Relaxed structures: Mn2Ni4ZnGe

A uniaxial stress strained Mn2Ni4ZnGe along [001]. Positive strain is tensile. Indices refer to the conventional cell of the ordered crystal (C2/m). The atoms and the rest of the lattice relaxed, so that the only stress is the imposed one.

Mn2Ni4ZnGe (C2/m), -2.4% uniaxial strain along [001], spin-polarized, relaxed in PBEsol (VASP):
{"group": "C2/m", "cell": {"a": 7.704, "b": 3.735, "c": 7.232, "beta": 117.99}, "sites": [["Ge", "2a", 0, 0, 0], ["Mn", "4i", 0.0032, 0.5, 0.2552], ["Ni", "4i", 0.2482, 0, 0.372], ["Ni", "4i", 0.2496, 0, 0.8767], ["Zn", "2c", 0, 0, 0.5]]}

Mn2Ni4ZnGe (C2/m), -1.2% uniaxial strain along [001], spin-polarized, relaxed in PBEsol (VASP):
{"group": "C2/m", "cell": {"a": 7.68, "b": 3.726, "c": 7.321, "beta": 118.48}, "sites": [["Ge", "2a", 0, 0, 0], ["Mn", "4i", 0.0031, 0.5, 0.2554], ["Ni", "4i", 0.2482, 0, 0.372], ["Ni", "4i", 0.2496, 0.5, 0.1229], ["Zn", "2c", 0, 0, 0.5]]}

Mn2Ni4ZnGe (C2/m), +1.2% uniaxial strain along [001], spin-polarized, relaxed in PBEsol (VASP):
{"group": "C2/m", "cell": {"a": 7.625, "b": 3.721, "c": 7.499, "beta": 119.51}, "sites": [["Ge", "2a", 0, 0, 0], ["Mn", "4i", 0.0027, 0.5, 0.2558], ["Ni", "4i", 0.2479, 0.5, 0.1221], ["Ni", "4i", 0.2482, 0, 0.3719], ["Zn", "2c", 0, 0, 0.5]]}

Mn2Ni4ZnGe (C2/m), +2.4% uniaxial strain along [001], spin-polarized, relaxed in PBEsol (VASP):
{"group": "C2/m", "cell": {"a": 7.591, "b": 3.727, "c": 7.583, "beta": 119.99}, "sites": [["Ge", "2a", 0, 0, 0], ["Mn", "4i", 0.2466, 0, 0.744], ["Ni", "4i", 0.1237, 0, 0.3719], ["Ni", "4i", 0.1253, 0.5, 0.8783], ["Zn", "2d", 0, 0.5, 0.5]]}

Mn2Ni4ZnGe (C2/m), +2.4% uniaxial strain along [001], other dimensions held, spin-polarized, relaxed in PBEsol (VASP):
{"group": "C2/m", "cell": {"a": 7.698, "b": 3.721, "c": 7.588, "beta": 119.56}, "sites": [["Ge", "2a", 0, 0, 0], ["Mn", "4i", 0.0026, 0.5, 0.2558], ["Ni", "4i", 0.247, 0.5, 0.1217], ["Ni", "4i", 0.2483, 0, 0.372], ["Zn", "2c", 0, 0, 0.5]]}
